Monoclinic La2Pt2SbAs from first principles

This crystal was derived from LaPtAs (P63/mmc) by replacing 50% of the As by Sb in an ordered pattern.

Structure relaxed by r2SCAN in our DFT code. Relaxed separately: the hybrid HSE06 (our DFT code), PBEsol (our DFT code) and the machine-learned potential MACE-MPA-0.

Computing times, on virtual CPUs of a shared AMD EPYC server
Method | k-points | One run
r2SCAN (our DFT code) | 7×7×7 | 2.6 min on 2 CPUs
PBEsol (our DFT code) | 7×7×7 | 1.7 min on 2 CPUs
MS0 (VASP) | 7×7×7 | not given
r2SCAN+SOC (our DFT code) | 7×7×7 | 93 s on 8 CPUs
HSE06 (our DFT code) | 7×7×7 | 97 s on 16 CPUs
MACE-MPA-0 | n/a | under 1 s on 1 CPU
One run is the wall time to compute the 12-atom cell from scratch, at fixed geometry with those k-points, plus any analysis of its bands, orbitals and charges, which differs between methods.

HSE06 tends to make a metal's bands too wide and its moments too large, so a GGA is often nearer to measurement. The density of states is a broadened average over interpolated bands, and can be 20% or more from the value at the Fermi level itself.

data_La2Pt2SbAs
_symmetry_space_group_name_H-M 'C2/m'
_symmetry_Int_Tables_number 12
_cell_length_a 18.32
_cell_length_b 4.458
_cell_length_c 7.801
_cell_angle_alpha 90
_cell_angle_beta 115.06
_cell_angle_gamma 90
loop_
_atom_site_label
_atom_site_fract_x
_atom_site_fract_y
_atom_site_fract_z
Sb1 0.1299 0 0.4639
As1 0.3742 0 0.0459
La1 0.246 0 0.2285
La2 0 0.5 0.5
La3 0 0 0
Pt1 0.121 0 0.7967
Pt2 0.6234 0 0.2723

Property | Method and value
Formation energy (eV/atom) | r2SCAN gives −1.398, HSE06 gives −1.469, PBEsol gives −1.226, MACE-MPA-0 gives −1.250
Volume per atom (Å³) | r2SCAN gives 24.05, HSE06 gives 23.79, PBEsol gives 23.21, MACE-MPA-0 gives 24.51
Bulk modulus (GPa) | PBEsol gives 103, MACE-MPA-0 gives 88
Density of states within 0.4 eV of E_F (states/eV per atom) | r2SCAN gives 0.34, HSE06 gives 0.28, PBEsol gives 0.40
Shear modulus (GPa) | PBEsol gives 39, MACE-MPA-0 gives 32
Debye temperature from elasticity (K) | PBEsol gives 229, MACE-MPA-0 gives 208

It has no band gap in r2SCAN. It has none in HSE06 either.

At 0 K, r2SCAN finds no imaginary vibration at the zone centre, though PBEsol finds a vibration that is very soft or unstable.